Crystal record: PbAl2TiO6 (I-42m)

This crystal was derived from SrAl2TiO6 (I-42m; itself made from LaAlO3 by substitution) by replacing Sr by Pb.

Method
The geometry is from PBE (ABINIT, 42 Ha cutoff) under symmetry constraints. Single-point runs followed with G0W0@PBE (VASP). Values from local-orbital PBEsol+U (SIESTA; U = 2.5 eV on Ti 3d) and the machine-learned potential SevenNet-l3i5 follow a separate relaxation.

Computing times, on virtual CPUs of a shared server
Method | k-points | One run
PBE (ABINIT) | 7×7×7 | 2.3 min on 16 CPUs
PBEsol+U (SIESTA) | 7×7×7 | not given
mBJ (VASP) | 7×7×7 | not given
HSE03 (VASP) | 4×4×4 | not given
G0W0@PBE (VASP) | 3×3×3 | not given
SevenNet-l3i5 | n/a | under 1 s on 1 CPU
One run is the wall time to compute the 10-atom cell from scratch, at fixed geometry with those k-points, plus any analysis of its bands, orbitals and charges, which differs between methods.

A machine-learned potential finds that this structure, once disturbed, distorts and gains at least 112 meV per atom. The G0W0@PBE k-mesh misses a band edge, which was reached by a step of 0.57 eV along the PBE bands. Spin-orbit coupling is left out of the properties listed below, though the crystal holds Pb. A review of the runs doubts the band gap from G0W0@PBE (VASP), as the step to a band edge, which was taken from another method's bands, may not hold here.

Properties
Method | Band gap (eV) | Formation energy (eV/atom) | Volume per atom (Å³)
PBE | 0.99 | −2.323 | 10.39
G0W0@PBE | 2.32 | n/a | n/a
PBEsol+U | 0.96 | n/a | 10.14
SevenNet-l3i5 | n/a | −2.361 | 10.26

In PBE the gap is indirect; the valence edge is mainly O p and Pb s; the conduction edge is mainly Ti d.

Stability
At 0 K, SevenNet-l3i5 finds it unstable, with imaginary vibration at the zone centre (down to 269i cm⁻¹).

Structure
data_PbAl2TiO6
_symmetry_space_group_name_H-M 'I-42m'
_symmetry_Int_Tables_number 121
_cell_length_a 5.309
_cell_length_b 5.309
_cell_length_c 7.372
_cell_angle_alpha 90
_cell_angle_beta 90
_cell_angle_gamma 90
loop_
_atom_site_label
_atom_site_fract_x
_atom_site_fract_y
_atom_site_fract_z
O1 0.3276 0.3276 0.2941
O2 0 0.5 0
Al1 0 0.5 0.25
Ti1 0 0 0
Pb1 0 0 0.5

Ti has 4 O at 1.99 Å.